Tetragonal Ba2NbSnSe6 from first principles

Ba2NbSnSe6 was built from Ba2ZrSnO6 (P4/mmm; itself made from BaZrO3 by substitution) by replacing O by Se, then replacing Zr by Nb.

How was it computed?
Structure relaxed by PBEsol in the program VASP. Also run on that structure: r2SCAN (VASP). Relaxed separately: the machine-learned potential SevenNet-l3i5.

Computing times, on virtual CPUs of a shared server
Method | k-points | One run
PBEsol (VASP) | 6×6×3 | 3.2 min on 1 CPU
r2SCAN (VASP) | 6×6×3 | 4.2 min on 2 CPUs
SevenNet-l3i5 | n/a | under 1 s on 1 CPU
One run is the wall time to compute the 10-atom cell from scratch, at fixed geometry with those k-points, plus any analysis of its bands, orbitals and charges, which differs between methods.

A machine-learned potential finds that this structure, once disturbed, distorts and gains at least 108 meV per atom. The density of states is a broadened average over interpolated bands, and can be 20% or more from the value at the Fermi level itself. The orbitals' densities at the program's own Fermi level add up to more than the PBEsol density of states. Two such values in three are over 10% too low, and some by half. In a related crystal, the density of states at E_F still moved on a denser k-mesh.

What does the calculation predict?
Property | PBEsol | SevenNet-l3i5 | r2SCAN
Formation energy (eV/atom) | −1.027 | −1.054 | n/a
Volume per atom (Å³) | 28.06 | 29.92 | n/a
Density of states at E_F (states/eV per atom) | 0.28 | n/a | 0.18

It has no band gap in PBEsol, and the states at the Fermi level are mainly Se p and Nb d.

What is known of its stability?
At 0 K, SevenNet-l3i5 finds it unstable, with imaginary vibration at the zone centre (down to 138i cm⁻¹).

Where are the atoms?
The crystal is tetragonal (P4/mmm). Its primitive cell in JSON:
{"lattice_angstrom": [[5.1746, 0.0, 0.0], [0.0, 5.1746, 0.0], [0.0, 0.0, 10.4799]], "species": ["Se", "Se", "Se", "Se", "Se", "Se", "Nb", "Sn", "Ba", "Ba"], "fractional": [[0.5, 0.0, 0.0], [0.5, 0.5, 0.7393], [0.0, 0.5, 0.0], [0.5, 0.0, 0.5], [0.5, 0.5, 0.2607], [0.0, 0.5, 0.5], [0.5, 0.5, 0.5], [0.5, 0.5, 0.0], [0.0, 0.0, 0.7598], [0.0, 0.0, 0.2402]]}